Relaxed structures: AlF3

In AlF3, every F atom was replaced by H or Cl. Each began in the structure of AlF3, and the atoms and the lattice relaxed within its symmetry.

AlH3 (R-3c), relaxed in PBEsol (VASP):
{"group": "R-3c", "cell": {"a": 4.334, "c": 11.767}, "sites": [["Al", "6b", 0, 0, 0], ["H", "18e", 0, 0.3458, 0.25]]}

AlCl3 (R-3c), relaxed in PBEsol (VASP):
{"group": "R-3c", "cell": {"a": 5.899, "c": 15.889}, "sites": [["Al", "6b", 0, 0, 0], ["Cl", "18e", 0, 0.3489, 0.25]]}
